Crystal record: WTiC (R3m)

This crystal was built from WMoC (R3m; itself made from Mo2N by substitution) by replacing Mo by Ti.

Method
We optimised the atoms and lattice with plane-wave PBEsol in VASP, keeping the symmetry. For comparison we relaxed it with the machine-learned potential PET-MAD-S 1.6.

Computing times, on virtual CPUs of a shared server
Method | k-points | One run
PBEsol (VASP) | 16×16×16 | 89 s on 1 CPU
PET-MAD-S 1.6 | n/a | under 1 s on 1 CPU
One run is the wall time to compute the 3-atom cell from scratch, at fixed geometry with those k-points, plus any analysis of its bands, orbitals and charges, which differs between methods.

A machine-learned potential finds that this structure, once disturbed, distorts and gains at least 45 meV per atom. The formation energy's elemental references include diamond-cubic C. The plasma energy is the unscreened one, from the bands' slopes on the Fermi surface, which was sampled on a fine grid of its own, and not on the k-mesh. It is not the plasmon's energy, which is shifted by transitions between bands. Among metals that have been measured, Drude fits to optical data mostly come within 10% of such values for simple and noble metals. They are up to about 40% lower for transition metals and their compounds, and lower still for strongly correlated ones. The mean over directions is a root mean square. Spin-orbit coupling can matter with W: in tests on metals with 5d elements, it lowered the plasma energy by 5% typically and 17% at most. The product ρλ of resistivity and mean free path follows from the Fermi surface alone, which was sampled on a fine grid of its own, and not on the k-mesh. It assumes one mean free path λ for all electrons, and gives neither ρ nor λ by itself. The smaller it is, the less resistivity a thin film's or wire's surfaces add. As a guide to real films it is rough: among metals that have been measured, fits to resistivity against thickness match it for some, and are larger for most, at times tenfold. The mean over directions is a harmonic one. Spin-orbit coupling can matter with W: in tests on W and Pt, it raised ρλ by 10 to 25%.

Structure
The crystal is trigonal (R3m). Its primitive cell in POSCAR format:
WTiC
1.0
-2.9995 0 0
1.4998 -2.5977 0
1.4998 0.8659 4.7861
C Ti W
1 1 1
Direct
0.999 0.9995 0.9985
0.5029 0.2515 0.7544
0.4981 0.749 0.2471

Properties
Method | Formation energy (eV/atom) | Volume per atom (Å³) | Drude plasma energy (mean over directions), in eV | Resistivity times mean free path, ρλ (mean over directions), in 10⁻¹⁶ Ω m²
PBEsol | −0.424 | 12.43 | 3.23 | 13.18
PET-MAD-S 1.6 | −0.507 | 12.50 | n/a | n/a

It has no band gap in PBEsol, and the states at the Fermi level are mainly Ti d and W d.

Stability
At 0 K, PET-MAD-S 1.6 finds no imaginary vibration in a supercell of 24 atoms.